CdPtH6 (R-3m)

This crystal was derived from PbPtF6 (R-3m) by replacing Pb by Cd, then replacing F by H.

VASP relaxed the cell in PBE+D3(BJ), with PBE PAW potentials (H, Cd, Pt), a 520 eV cutoff, Gaussian smearing of 0.02 eV. That geometry also served for the hybrid HSE06@PBE (GPAW).

Computing times, on virtual CPUs of a shared server
Method | k-points | One run
PBE+D3(BJ) (VASP) | 5×5×5 | not given
HSE06@PBE (GPAW) | 3×3×3 | 34 s on 1 CPU
One run is the wall time to compute the 8-atom cell from scratch, at fixed geometry with those k-points, plus any analysis of its bands, orbitals and charges, which differs between methods.

A machine-learned potential finds that this structure, once disturbed, distorts and gains at least 61 meV per atom. The HSE06@PBE k-mesh misses a band edge, which was reached by a step of 0.32 eV along the PBE+D3(BJ) bands. Spin-orbit coupling is left out of the properties listed below, though the crystal holds Pt.

The crystal is trigonal (R-3m). Its primitive cell in JSON:
{"lattice_angstrom": [[3.7618, 2.1719, 1.7432], [-3.7618, 2.1719, 1.7432], [0.0, -4.3438, 1.7432]], "species": ["H", "H", "H", "H", "H", "H", "Pt", "Cd"], "fractional": [[0.7311, 0.7311, 0.0579], [0.7311, 0.0579, 0.7311], [0.2689, 0.9421, 0.2689], [0.2689, 0.2689, 0.9421], [0.9421, 0.2689, 0.2689], [0.0579, 0.7311, 0.7311], [0.0, 0.0, 0.0], [0.5, 0.5, 0.5]]}

Band gap (eV): PBE+D3(BJ) gives 2.86, HSE06@PBE gives 3.69
Formation energy (eV/atom): PBE+D3(BJ) gives 0.079
Volume per atom (Å³): PBE+D3(BJ) gives 10.68

In PBE+D3(BJ) the gap is indirect; the valence edge is mainly H s and Pt p; the conduction edge is mainly Pt d. The machine-learned potential PET-MAD-S 1.6+D3(BJ) disagrees on the volume per atom, giving 11.45 Å³.

At 0 K, the machine-learned potential PET-MAD-S 1.6+D3(BJ) finds it unstable, with imaginary vibration at the zone centre (down to 100i cm⁻¹). In PBE+D3(BJ) it is unstable against its elements.